Computed properties of InGaAl2Sb2As2 (P2)

InGaAl2Sb2As2 was modelled from InGaAl2Sb4 (P222; itself made from GaSb by substitution) by making a 1 + 1 superlattice of Sb and As (001) planes ({100} on the underlying tetragonal axes).

How was it computed?
r2SCAN: meta-GGA DFT (VASP), gave the structure
PBEsol: plane-wave DFT (VASP), relaxed for itself
PET-OMAD-S: machine-learned potential, relaxed for itself

Computing times, on virtual CPUs of a shared AMD EPYC server
Method | k-points | One run
r2SCAN (VASP) | 12×5×5 | not given
r2SCAN (GPAW) | 12×5×5 | 4.9 min on 8 CPUs
PBEsol (VASP) | 12×5×5 | not given
OFR2 (VASP) | 12×5×5 | not given
r2SCAN+D3(BJ) (VASP) | 12×5×5 | not given
HSE06 (VASP) | 12×6×6 | not given
PET-OMAD-S | n/a | under 1 s on 1 CPU
One run is the wall time to compute the 8-atom cell from scratch, at fixed geometry with those k-points, plus any analysis of its bands, orbitals and charges, which differs between methods. HSE06 (VASP) takes its exact exchange from every second k-point along each axis.

A machine-learned potential finds that this structure, once disturbed, distorts and gains at least 60 meV per atom. The density of states is a broadened average over interpolated bands, and can be 20% or more from the value at the Fermi level itself.

Where are the atoms?
The crystal is monoclinic (P2). Its primitive cell in POSCAR format:
InGaAl2Sb2As2
1.0
3.1415 0.0006 0
0.0016 7.455 0
0 0 7.5519
Al Ga In As Sb
2 1 1 2 2
Direct
0.5 0 0.9833
0 0.5 0.9759
0.5 0.5 0.5168
0 0 0.5185
0.2821 0.2577 0.7693
0.7179 0.7423 0.7693
0.7433 0.2574 0.2335
0.2567 0.7426 0.2335

What does the calculation predict?
Property | Method and value
Formation energy (eV/atom) | r2SCAN gives 0.024, PBEsol gives −0.005, PET-OMAD-S gives −0.003
Volume per atom (Å³) | r2SCAN gives 22.11, PBEsol gives 21.60, PET-OMAD-S gives 21.60
Density of states within 0.4 eV of E_F (states/eV per atom) | r2SCAN gives 0.33, PBEsol gives 0.36

It has no band gap in r2SCAN. It has none in HSE06 either.

What is known of its stability?
At 0 K, PET-OMAD-S finds it unstable against strain. In r2SCAN it is unstable against its elements.